Relaxed structures: HfTa2C3

In HfTa2C3, one Hf atom in 4 was replaced by Ti or W. All runs used one cell of 24 atoms, in which the atoms and the lattice relaxed.

Ti substituting for Hf in HfTa2C3 (P-3m1), 1 in 4, relaxed in PBE (GPAW):
{"group": "P-3m1", "cell": {"a": 6.379, "c": 7.818}, "sites": [["C", "1b", 0, 0, 0.5], ["C", "2d", "1/3", "2/3", 0.1746], ["C", "3f", 0, 0.5, 0.5], ["C", "6i", 0.1639, 0.3277, 0.8281], ["Hf", "3e", 0, 0.5, 0], ["Ta", "2d", "1/3", "2/3", 0.6629], ["Ta", "6i", 0.1656, 0.3312, 0.3358], ["Ti", "1a", 0, 0, 0]]}

W substituting for Hf in HfTa2C3 (P-3m1), 1 in 4, relaxed in PBE (GPAW):
{"group": "P-3m1", "cell": {"a": 6.381, "c": 7.8}, "sites": [["C", "1b", 0, 0, 0.5], ["C", "2d", "1/3", "2/3", 0.1741], ["C", "3f", 0, 0.5, 0.5], ["C", "6i", 0.1638, 0.3275, 0.829], ["Hf", "3e", 0, 0.5, 0], ["Ta", "2d", "1/3", "2/3", 0.666], ["Ta", "6i", 0.1652, 0.3304, 0.3364], ["W", "1a", 0, 0, 0]]}
